Relaxed structures: SnGeSe2

In SnGeSe2, every Se atom was replaced by O, S or Te. Each began in the structure of SnGeSe2, and the atoms and the lattice relaxed within its symmetry.

SnGeO2 (R-3m), unstable to distortion according to a learned potential, relaxed in PBE (GPAW):
{"group": "R-3m", "cell": {"a": 3.467, "c": 17.259}, "sites": [["Ge", "3a", 0, 0, 0], ["O", "6c", 0, 0, 0.2564], ["Sn", "3b", 0, 0, 0.5]]}
